Relaxed structures: HfGeO4

In HfGeO4, a fraction x of the Hf atoms was replaced by Ti. Every composition used one cell of 12 atoms with 2 of these sites, and the atoms and the lattice relaxed.

HfGeO4 (I41/a), relaxed in r2SCAN+D3(BJ)-ATM:
{"group": "I4_1/a", "origin": 2, "cell": {"a": 4.848, "c": 10.497}, "sites": [["Ge", "4a", 0, 0.25, 0.125], ["Hf", "4b", 0, 0.25, 0.625], ["O", "16f", 0.1725, 0.0181, 0.793]]}

TiGeO4 (I41/a), relaxed in r2SCAN+D3(BJ)-ATM:
{"group": "I4_1/a", "origin": 2, "cell": {"a": 4.686, "c": 10.274}, "sites": [["Ge", "4a", 0, 0.25, 0.125], ["O", "16f", 0.193, 0.0228, 0.7944], ["Ti", "4b", 0, 0.25, 0.625]]}
